Relaxed structures: Cu3TaS4

The amount of As in Cu3TaS4 was varied, by putting it in place of one S atom in cells of 32, 16 and 8 atoms. In each cell the atoms and the lattice relaxed.

As substituting for S in Cu3TaS4 (P-43m), 6.25% As, relaxed in r2SCAN (VASP):
{"group": "R3m", "cell": {"a": 15.592, "c": 9.52}, "sites": [["As", "3a", 0, 0, 0.2404], ["Cu", "9b", 0.083, 0.1659, 0.6678], ["Cu", "9b", 0.1676, 0.0838, 0.334], ["Cu", "18c", 0.0842, 0.4169, 0.6665], ["S", "9b", 0.0007, 0.5003, 0.2583], ["S", "9b", 0.0857, 0.1714, 0.915], ["S", "9b", 0.1613, 0.0806, 0.5824], ["S", "18c", 0.0858, 0.4127, 0.9146], ["Ta", "3a", 0, 0, 0.4996], ["Ta", "9b", 0.0012, 0.5006, 0.5004]]}

As substituting for S in Cu3TaS4 (P-43m), 6.25% As, relaxed in PBEsol (GPAW):
{"group": "R3m", "cell": {"a": 15.459, "c": 9.429}, "sites": [["As", "3a", 0, 0, 0.2365], ["Cu", "9b", 0.0828, 0.1656, 0.6678], ["Cu", "9b", 0.168, 0.084, 0.3339], ["Cu", "18c", 0.0844, 0.4169, 0.6666], ["S", "9b", 0.001, 0.5005, 0.256], ["S", "9b", 0.0848, 0.1696, 0.9162], ["S", "9b", 0.1626, 0.0813, 0.583], ["S", "18c", 0.0851, 0.4133, 0.9154], ["Ta", "3a", 0, 0, 0.4993], ["Ta", "9b", 0.0015, 0.5007, 0.5005]]}

As substituting for S in Cu3TaS4 (P-43m), 12.5% As, relaxed in r2SCAN (VASP):
{"group": "R3m", "cell": {"a": 7.784, "c": 19.153}, "sites": [["As", "3a", 0, 0, 0.3711], ["Cu", "9b", 0.0003, 0.5002, 0.2504], ["Cu", "9b", 0.003, 0.5015, 0.751], ["S", "3a", 0, 0, 0.8791], ["S", "9b", 0.1719, 0.3438, 0.2079], ["S", "9b", 0.1727, 0.3454, 0.7072], ["Ta", "3a", 0, 0, 0.5006], ["Ta", "3a", 0, 0, 0.9992]]}

As substituting for S in Cu3TaS4 (P-43m), 12.5% As, relaxed in PBEsol (GPAW):
{"group": "R3m", "cell": {"a": 7.711, "c": 18.971}, "sites": [["As", "3a", 0, 0, 0.3693], ["Cu", "9b", 0.0003, 0.5002, 0.2504], ["Cu", "9b", 0.004, 0.502, 0.7513], ["S", "3a", 0, 0, 0.8779], ["S", "9b", 0.1703, 0.3406, 0.2084], ["S", "9b", 0.1711, 0.3422, 0.7076], ["Ta", "3a", 0, 0, 0.5006], ["Ta", "3a", 0, 0, 0.9991]]}

As substituting for S in Cu3TaS4 (P-43m), 25% As, relaxed in r2SCAN (VASP):
{"group": "R3m", "cell": {"a": 7.77, "c": 9.663}, "sites": [["As", "3a", 0, 0, 0.7432], ["Cu", "9b", 0.1683, 0.3367, 0.8364], ["S", "9b", 0.011, 0.5055, 0.7493], ["Ta", "3a", 0, 0, 0.9996]]}

As substituting for S in Cu3TaS4 (P-43m), 25% As, relaxed in PBEsol (GPAW):
{"group": "R3m", "cell": {"a": 7.686, "c": 9.565}, "sites": [["As", "3a", 0, 0, 0.7391], ["Cu", "9b", 0.169, 0.3381, 0.8369], ["S", "9b", 0.0071, 0.5035, 0.7502], ["Ta", "3a", 0, 0, 0.9994]]}
